Relaxed structures: Cu2ZnGeTe4

Biaxial strain was applied to Cu2ZnGeTe4 in the (110) plane. Positive strain is tensile. The atoms and the rest of the lattice relaxed, so that the only stress is the imposed one.

Cu2ZnGeTe4 (I-42m), relaxed in N12 (VASP):
{"group": "I-42m", "cell": {"a": 6.009, "c": 11.922}, "sites": [["Cu", "4d", 0, 0.5, 0.25], ["Ge", "2b", 0, 0, 0.5], ["Te", "8i", 0.248, 0.248, 0.6325], ["Zn", "2a", 0, 0, 0]]}

Cu2ZnGeTe4 (I-42m), relaxed in vdW-DF-cx (SIESTA):
{"group": "I-42m", "cell": {"a": 6.042, "c": 11.986}, "sites": [["Cu", "4d", 0, 0.5, 0.25], ["Ge", "2b", 0, 0, 0.5], ["Te", "8i", 0.2483, 0.2483, 0.1339], ["Zn", "2a", 0, 0, 0]]}

Cu2ZnGeTe4 (I-42m), -0.5% biaxial strain in the (110) plane, relaxed in r2SCAN (VASP):
{"group": "Fmm2", "cell": {"a": 8.479, "b": 8.553, "c": 11.925}, "sites": [["Cu", "8b", 0.25, 0.25, 0.2494], ["Ge", "4a", 0, 0, 0.4997], ["Te", "8c", 0, 0.2486, 0.3678], ["Te", "8d", 0.2486, 0, 0.633], ["Zn", "4a", 0, 0, 0.9999]]}

Cu2ZnGeTe4 (I-42m), -0.5% biaxial strain in the (110) plane, relaxed in PBEsol (Quantum ESPRESSO):
{"group": "Fmm2", "cell": {"a": 8.441, "b": 8.518, "c": 11.823}, "sites": [["Cu", "8b", 0.25, 0.25, 0.2493], ["Ge", "4a", 0, 0, 0.4997], ["Te", "8c", 0, 0.2499, 0.367], ["Te", "8d", 0.2499, 0, 0.6339], ["Zn", "4a", 0, 0, 0.9998]]}

Cu2ZnGeTe4 (I-42m), -0.5% biaxial strain in the (110) plane, relaxed in N12 (VASP):
{"group": "Fmm2", "cell": {"a": 8.456, "b": 8.53, "c": 11.863}, "sites": [["Cu", "8b", 0.25, 0.25, 0.2506], ["Ge", "4a", 0, 0, 0.5003], ["Te", "8c", 0, 0.2481, 0.6322], ["Te", "8d", 0.2481, 0, 0.367], ["Zn", "4a", 0, 0, 0.0001]]}

Cu2ZnGeTe4 (I-42m), -0.5% biaxial strain in the (110) plane, relaxed in vdW-DF-cx (SIESTA):
{"group": "Fmm2", "cell": {"a": 8.502, "b": 8.586, "c": 11.925}, "sites": [["Cu", "8b", 0.25, 0.25, 0.2508], ["Ge", "4a", 0, 0, 0.5003], ["Te", "8c", 0, 0.2484, 0.1335], ["Te", "8d", 0.2483, 0, 0.8655], ["Zn", "4a", 0, 0, 0.0003]]}

Cu2ZnGeTe4 (I-42m), +0.5% biaxial strain in the (110) plane, relaxed in r2SCAN (VASP):
{"group": "Fmm2", "cell": {"a": 8.491, "b": 8.564, "c": 12.045}, "sites": [["Cu", "8b", 0.25, 0.25, 0.2506], ["Ge", "4a", 0, 0, 0.5003], ["Te", "8c", 0, 0.2485, 0.632], ["Te", "8d", 0.2485, 0, 0.3672], ["Zn", "4a", 0, 0, 0.0001]]}

Cu2ZnGeTe4 (I-42m), +0.5% biaxial strain in the (110) plane, relaxed in PBEsol (Quantum ESPRESSO):
{"group": "Fmm2", "cell": {"a": 8.449, "b": 8.526, "c": 11.942}, "sites": [["Cu", "8b", 0.25, 0.25, 0.2507], ["Ge", "4a", 0, 0, 0.5003], ["Te", "8c", 0, 0.2498, 0.6329], ["Te", "8d", 0.2498, 0, 0.3662], ["Zn", "4a", 0, 0, 0.0002]]}

Cu2ZnGeTe4 (I-42m), +0.5% biaxial strain in the (110) plane, relaxed in N12 (VASP):
{"group": "Fmm2", "cell": {"a": 8.466, "b": 8.541, "c": 11.982}, "sites": [["Cu", "8b", 0.25, 0.25, 0.2494], ["Ge", "4a", 0, 0, 0.4997], ["Te", "8c", 0, 0.2479, 0.3681], ["Te", "8d", 0.248, 0, 0.6327], ["Zn", "4a", 0, 0, 0.9999]]}

Cu2ZnGeTe4 (I-42m), +0.5% biaxial strain in the (110) plane, relaxed in vdW-DF-cx (SIESTA):
{"group": "Fmm2", "cell": {"a": 8.507, "b": 8.588, "c": 12.045}, "sites": [["Cu", "8b", 0.25, 0.25, 0.2493], ["Ge", "4a", 0, 0, 0.4997], ["Te", "8c", 0, 0.2482, 0.8667], ["Te", "8d", 0.2483, 0, 0.1343], ["Zn", "4a", 0, 0, 0.9998]]}

Cu2ZnGeTe4 (I-42m), +1% biaxial strain in the (110) plane, relaxed in r2SCAN (VASP):
{"group": "Fmm2", "cell": {"a": 8.461, "b": 8.606, "c": 12.105}, "sites": [["Cu", "8b", 0.25, 0.25, 0.2511], ["Ge", "4a", 0, 0, 0.5005], ["Te", "8c", 0, 0.2484, 0.6316], ["Te", "8d", 0.2486, 0, 0.3669], ["Zn", "4a", 0, 0, 0.0004]]}

Cu2ZnGeTe4 (I-42m), +1% biaxial strain in the (110) plane, relaxed in PBEsol (Quantum ESPRESSO):
{"group": "Fmm2", "cell": {"a": 8.412, "b": 8.568, "c": 12.002}, "sites": [["Cu", "8b", 0.25, 0.25, 0.2487], ["Ge", "4a", 0, 0, 0.4994], ["Te", "8c", 0, 0.2498, 0.3676], ["Te", "8d", 0.2498, 0, 0.6342], ["Zn", "4a", 0, 0, 0.9996]]}

Cu2ZnGeTe4 (I-42m), +1% biaxial strain in the (110) plane, relaxed in N12 (VASP):
{"group": "Fmm2", "cell": {"a": 8.434, "b": 8.583, "c": 12.042}, "sites": [["Cu", "8b", 0.25, 0.25, 0.2488], ["Ge", "4a", 0, 0, 0.4995], ["Te", "8c", 0, 0.2478, 0.3686], ["Te", "8d", 0.2479, 0, 0.633], ["Zn", "4a", 0, 0, 0.9998]]}

Cu2ZnGeTe4 (I-42m), +1% biaxial strain in the (110) plane, relaxed in vdW-DF-cx (SIESTA):
{"group": "Fmm2", "cell": {"a": 8.465, "b": 8.63, "c": 12.105}, "sites": [["Cu", "8b", 0.25, 0.25, 0.2485], ["Ge", "4a", 0, 0, 0.4993], ["Te", "8c", 0, 0.248, 0.8673], ["Te", "8d", 0.2482, 0, 0.1347], ["Zn", "4a", 0, 0, 0.9996]]}

Cu2ZnGeTe4 (I-42m), +1% biaxial strain in the (110) plane, other dimensions held, relaxed in r2SCAN (VASP):
{"group": "Fmm2", "cell": {"a": 8.521, "b": 8.606, "c": 12.105}, "sites": [["Cu", "8b", 0.25, 0.25, 0.2506], ["Ge", "4a", 0, 0, 0.5003], ["Te", "8c", 0, 0.2483, 0.6319], ["Te", "8d", 0.2484, 0, 0.3672], ["Zn", "4a", 0, 0, 0.0003]]}

Cu2ZnGeTe4 (I-42m), +1% biaxial strain in the (110) plane, other dimensions held, relaxed in PBEsol (Quantum ESPRESSO):
{"group": "Fmm2", "cell": {"a": 8.483, "b": 8.568, "c": 12.002}, "sites": [["Cu", "8b", 0.25, 0.25, 0.2493], ["Ge", "4a", 0, 0, 0.4997], ["Te", "8c", 0, 0.2496, 0.3671], ["Te", "8d", 0.2496, 0, 0.6338], ["Zn", "4a", 0, 0, 0.9998]]}

Cu2ZnGeTe4 (I-42m), +1% biaxial strain in the (110) plane, other dimensions held, relaxed in N12 (VASP):
{"group": "Fmm2", "cell": {"a": 8.499, "b": 8.583, "c": 12.042}, "sites": [["Cu", "8b", 0.25, 0.25, 0.2493], ["Ge", "4a", 0, 0, 0.4997], ["Te", "8c", 0, 0.2477, 0.3682], ["Te", "8d", 0.2477, 0, 0.6327], ["Zn", "4a", 0, 0, 0.9999]]}

Cu2ZnGeTe4 (I-42m), +1% biaxial strain in the (110) plane, other dimensions held, relaxed in vdW-DF-cx (SIESTA):
{"group": "Fmm2", "cell": {"a": 8.545, "b": 8.63, "c": 12.105}, "sites": [["Cu", "8b", 0.25, 0.25, 0.2492], ["Ge", "4a", 0, 0, 0.4997], ["Te", "8c", 0, 0.2481, 0.8666], ["Te", "8d", 0.2483, 0, 0.1344], ["Zn", "4a", 0, 0, 0.9999]]}
